Relaxed structures: WMoSTe3

In WMoSTe3, one W atom in 4 was replaced by V, Cr or Ta. All runs used one cell of 24 atoms, in which the atoms and the lattice relaxed.

V substituting for W in WMoSTe3 (Cm), 1 in 4, spin-polarized, relaxed in r2SCAN+rVV10:
24
Lattice="3.4446 0.0287 -5.9683 3.4446 -0.0282 5.9683 -1.7233 -13.9307 -2.9135" pbc="T T T"
S 1.722 -12.408 -4.877
W 1.857 -6.943 -4.886
Mo 3.444 -13.922 -4.014
Te 3.444 -8.93 -3.976
Te 3.444 -4.984 -3.931
Mo 3.447 0.018 -3.849
W 3.444 -6.973 -2.106
S 3.447 -1.502 -1.976
Te 3.444 -12.151 -1.908
Te -0.001 -12.147 -1.918
V -0.001 -6.971 -1.945
Mo 1.723 0.007 -1.102
Te 1.708 -8.743 -0.979
Te 5.18 -8.744 -0.979
Te 1.708 -5.193 -0.977
Te 5.18 -5.193 -0.977
Mo 1.72 -13.937 -0.791
Te 1.727 -1.787 0.98
Te 5.163 -1.785 0.982
S 1.722 -12.434 1.094
W 1.586 -6.972 1.083
Te 3.444 -8.743 2.018
Te 3.444 -5.224 2.048
S 3.443 -1.53 3.993

V substituting for W in WMoSTe3 (Cm), 1 in 4, spin-polarized, relaxed in rVV10 (doubtful: it relaxed to a cell whose proportions differ from the given one's by over 8%):
24
Lattice="3.4989 0.0256 -6.0638 3.4985 -0.025 6.0636 -1.7506 -13.9265 -2.9673" pbc="T T T"
S 1.748 -12.384 -4.97
W 1.882 -6.939 -4.987
Mo 3.497 -13.92 -4.098
Te 3.498 -8.943 -4.035
Te 3.498 -4.966 -3.988
Mo 3.501 0.015 -3.911
W 3.498 -6.972 -2.108
Te -0.002 -12.119 -1.966
Te 3.497 -12.123 -1.953
S 3.5 -1.525 -2.014
V 0 -6.968 -1.946
Mo 1.749 0.004 -1.134
Te 1.733 -8.784 -0.992
Te 5.264 -8.783 -0.992
Te 1.733 -5.145 -0.996
Te 5.263 -5.144 -0.996
Mo 1.745 -13.934 -0.812
Te 1.754 -1.814 0.989
Te 5.242 -1.811 0.992
S 1.747 -12.408 1.097
W 1.616 -6.964 1.077
Te 3.499 -8.755 2.057
Te 3.498 -5.2 2.086
S 3.496 -1.551 4.051

Cr substituting for W in WMoSTe3 (Cm), 1 in 4, relaxed in r2SCAN+rVV10:
24
Lattice="3.4379 0.0222 -5.9519 3.438 -0.0221 5.952 -1.719 -13.8872 -2.9209" pbc="T T T"
S 1.719 -12.369 -4.881
W 1.747 -6.919 -4.925
Te 3.438 -8.8 -3.966
Te 3.438 -5.064 -3.934
Mo 3.439 0.008 -3.84
Cr 0 -6.947 -1.967
W 3.438 -6.945 -1.999
S 3.44 -1.511 -1.968
Te -0.001 -12.11 -1.929
Te 3.439 -12.106 -1.922
Mo 1.719 0 -1.098
Mo 5.157 0.003 -1.096
Te 1.677 -8.723 -0.998
Te 5.199 -8.723 -0.998
Te 1.675 -5.159 -1.001
Te 5.201 -5.159 -1.001
W 1.691 -6.942 1.027
Te 1.722 -1.795 0.98
Te 5.154 -1.793 0.981
S 1.719 -12.39 1.074
Te 3.438 -8.738 2.036
Te 3.438 -5.17 2.068
Mo 3.437 -0.011 2.114
S 3.437 -1.531 3.984

Cr substituting for W in WMoSTe3 (Cm), 1 in 4, relaxed in rVV10 (doubtful: it relaxed to a cell whose proportions differ from the given one's by over 8%):
24
Lattice="3.4935 0.0184 -6.0456 3.4935 -0.0188 6.0456 -1.7459 -13.9141 -2.9752" pbc="T T T"
S 1.748 -12.376 -4.968
W 1.779 -6.934 -5.001
Te 3.494 -8.855 -4.031
Te 3.494 -5.04 -3.997
Mo 3.494 0.006 -3.897
Te 0.001 -12.11 -1.972
Te 3.495 -12.106 -1.963
Cr 0 -6.962 -2.001
W 3.494 -6.96 -2.037
S 3.495 -1.534 -2
Mo 1.747 -0.002 -1.124
Mo 5.24 0.002 -1.121
Te 1.706 -8.766 -1.012
Te 5.281 -8.766 -1.012
Te 1.704 -5.141 -1.019
Te 5.283 -5.142 -1.019
W 1.715 -6.953 1.045
Te 1.751 -1.821 0.993
Te 5.237 -1.819 0.994
S 1.748 -12.393 1.08
Te 3.494 -8.783 2.062
Te 3.494 -5.15 2.096
Mo 3.493 -0.009 2.151
S 3.492 -1.551 4.046

Ta substituting for W in WMoSTe3 (Cm), 1 in 4, relaxed in r2SCAN+rVV10:
24
Lattice="3.4635 -0.0084 -5.9985 3.4524 0.009 5.9921 -1.7272 -13.9341 -3.0186" pbc="T T T"
W 1.628 -6.96 -5.081
S 1.73 -12.431 -5.003
Te 3.45 -8.718 -4.029
Te 3.451 -5.215 -4.022
Mo 3.458 -0.004 -3.867
Ta -0.066 -6.972 -2.056
Te 0 -12.161 -2.028
Te 3.453 -12.156 -2.037
W 3.544 -6.971 -1.95
S 3.456 -1.514 -1.983
Mo 1.728 -0.005 -1.113
Mo 5.186 -0.007 -1.117
Te 5.183 -8.878 -1.001
Te 1.749 -8.779 -1
Te 1.75 -5.145 -1.018
Te 5.18 -5.043 -1.028
S 1.725 -12.425 0.99
W 1.829 -6.953 1.015
Te 1.721 -1.78 0.994
Te 5.187 -1.776 0.992
Te 3.462 -8.874 1.958
Te 3.462 -5.046 1.972
Mo 3.454 -0.002 2.127
S 3.453 -1.508 4.013

Ta substituting for W in WMoSTe3 (Cm), 1 in 4, relaxed in rVV10 (doubtful: it relaxed to a cell whose proportions differ from the given one's by over 8%):
24
Lattice="3.5171 -0.0129 -6.0894 3.5049 0.0116 6.0824 -1.7496 -13.9742 -3.0723" pbc="T T T"
W 1.645 -6.981 -5.168
S 1.761 -12.45 -5.089
Te 3.508 -8.76 -4.091
Te 3.509 -5.22 -4.084
Mo 3.511 -0.008 -3.922
Te 0.004 -12.176 -2.07
Te 3.509 -12.169 -2.081
Ta -0.064 -6.994 -2.085
W 3.596 -6.993 -1.962
S 3.509 -1.539 -2.014
Te 5.264 -5.024 -1.05
Mo 1.755 -0.006 -1.138
Mo 5.265 -0.008 -1.143
Te 5.267 -8.939 -1.017
Te 1.773 -8.84 -1.018
Te 1.775 -5.124 -1.041
S 1.755 -12.441 0.994
W 1.873 -6.971 1.014
Te 1.745 -1.807 1.007
Te 5.266 -1.804 1.005
Te 3.517 -8.931 1.987
Te 3.518 -5.029 2.004
Mo 3.507 -0.003 2.163
S 3.505 -1.529 4.073
